Relaxed structures: PdIn

Films of PdIn with (110) faces were cut to different thicknesses. Each has the bulk's composition, and bare surfaces. The in-plane lattice was held at the bulk's, and all atoms relaxed.

The (110) surface of PdIn (Pm-3m), 6.9 Å film, relaxed in PBEsol (Quantum ESPRESSO):
6
Lattice="3.244 0 0 0 4.5877 0 0 0 17.5947" pbc="T T F"
In 0 2.294 6.364
Pd 1.622 0 6.644
In 0 0 8.797
Pd 1.622 2.294 8.797
Pd 1.622 0 10.951
In 0 2.294 11.23

The (110) surface of PdIn (Pm-3m), 9.2 Å film, relaxed in PBEsol (Quantum ESPRESSO):
8
Lattice="3.244 0 0 0 4.5877 0 0 0 19.8921" pbc="T T F"
In 0 2.294 6.374
Pd 1.622 0 6.608
In 0 0 8.76
Pd 1.622 2.294 8.878
Pd 1.622 0 11.014
In 0 2.294 11.132
Pd 1.622 2.294 13.284
In 0 0 13.518

The (110) surface of PdIn (Pm-3m), 11.5 Å film, relaxed in PBEsol (Quantum ESPRESSO):
10
Lattice="3.244 0 0 0 4.5877 0 0 0 22.1895" pbc="T T F"
In 0 2.294 6.361
Pd 1.622 0 6.615
In 0 0 8.775
Pd 1.622 2.294 8.864
Pd 1.622 0 11.095
In 0 2.294 11.095
Pd 1.622 2.294 13.326
In 0 0 13.414
Pd 1.622 0 15.575
In 0 2.294 15.828

The (110) surface of PdIn (Pm-3m), 13.8 Å film, relaxed in PBEsol (Quantum ESPRESSO):
12
Lattice="3.244 0 0 0 4.5877 0 0 0 24.4868" pbc="T T F"
In 0 2.294 6.368
Pd 1.622 0 6.619
In 0 0 8.777
Pd 1.622 2.294 8.854
Pd 1.622 0 11.088
In 0 2.294 11.101
In 0 0 13.386
Pd 1.622 2.294 13.399
Pd 1.622 0 15.633
In 0 2.294 15.709
Pd 1.622 2.294 17.868
In 0 0 18.119
